Relaxed structures: In2AlP3

In In2AlP3, every P atom was replaced by As or Sb. Each began in the structure of In2AlP3, and the atoms and the lattice relaxed within its symmetry.

In2AlAs3 (Cc), relaxed in PBEsol (VASP):
{"group": "Cc", "cell": {"a": 7.278, "b": 12.619, "c": 7.277, "beta": 109.4}, "sites": [["Al", "4a", 0.4165, 0.4196, 0.9994], ["As", "4a", 0.0315, 0.0744, 0.8607], ["As", "4a", 0.0358, 0.2402, 0.3818], ["As", "4a", 0.0579, 0.4154, 0.8829], ["In", "4a", 0.4162, 0.084, 0.0003], ["In", "4a", 0.417, 0.2539, 0.5]]}

In2AlSb3 (Cc), relaxed in PBEsol (VASP):
{"group": "Cc", "cell": {"a": 7.831, "b": 13.572, "c": 7.833, "beta": 109.43}, "sites": [["Al", "4a", 0.0833, 0.0809, 0.5003], ["In", "4a", 0.0831, 0.2468, 0.0002], ["In", "4a", 0.0837, 0.416, 0.4997], ["Sb", "4a", 0.4453, 0.0842, 0.6186], ["Sb", "4a", 0.4631, 0.2579, 0.1198], ["Sb", "4a", 0.4665, 0.4238, 0.6365]]}

In2AlAs3 (Cc), held on the lattice of In2AlP3, relaxed in PBEsol (VASP):
{"group": "Cc", "cell": {"a": 7.019, "b": 12.173, "c": 7.018, "beta": 109.38}, "sites": [["Al", "4a", 0.4165, 0.419, 0.9994], ["As", "4a", 0.0313, 0.0728, 0.8591], ["As", "4a", 0.0359, 0.2407, 0.3823], ["As", "4a", 0.0582, 0.4145, 0.884], ["In", "4a", 0.4155, 0.0834, 0.0006], ["In", "4a", 0.4176, 0.2557, 0.4996]]}
